Computed properties of Fe3Ni4Hg (Pmmm)

The starting structure is that of NiFe (P4/mmm), with 1/4 of the Fe replaced by Hg in one ordered arrangement.

How was it computed?
PBE: plane-wave DFT (VASP), gave the structure
PET-OMat-S: machine-learned potential, relaxed for itself

Computing times, on virtual CPUs of a shared server
Method | k-points | One run
PBE (VASP) | 10×10×5 | 2.8 min on 6 CPUs
PET-OMat-S | n/a | under 1 s on 1 CPU
One run is the wall time to compute the 8-atom cell from scratch, at fixed geometry with those k-points, plus any analysis of its bands, orbitals and charges, which differs between methods.

The density of states is a broadened average over interpolated bands, and can be 20% or more from the value at the Fermi level itself. Bulk Fe3Ni4Hg was computed with parallel spins. At its relaxed geometry under PBE, the lower of two antiparallel starts ends within 15 meV per magnetic atom, so the true order is left open. The k-mesh alone can make changes of about 3% in the density of states, so its trend here is hardly resolved.

Where are the atoms?
The crystal is orthorhombic (Pmmm). Its primitive cell in POSCAR format:
Fe3Ni4Hg
1.0
-3.6475 0 0
0 -3.7238 0
0 0 7.3497
Fe Ni Hg
3 4 1
Direct
0 0 0.775
0 0 0.225
0 0.5 0
0.5 0.5 0.7689
0.5 0 0.5
0.5 0.5 0.2311
0.5 0 0
0 0.5 0.5

What is known of its stability?
At 0 K, PET-OMat-S finds no imaginary vibration in a supercell of 32 atoms. In PBE it is unstable against its elements.

What does the calculation predict?
Property | PBE | PET-OMat-S
Formation energy (eV/atom) | 0.090 | 0.087
Spin moment per atom (μB) | 1.29 | n/a
Volume per atom (Å³) | 12.48 | 12.36
Bulk modulus (GPa) | n/a | 117
Density of states at E_F (states/eV per atom) | 0.81 | n/a

It has no band gap in PBE, and the states at the Fermi level are mainly Ni d and Fe d.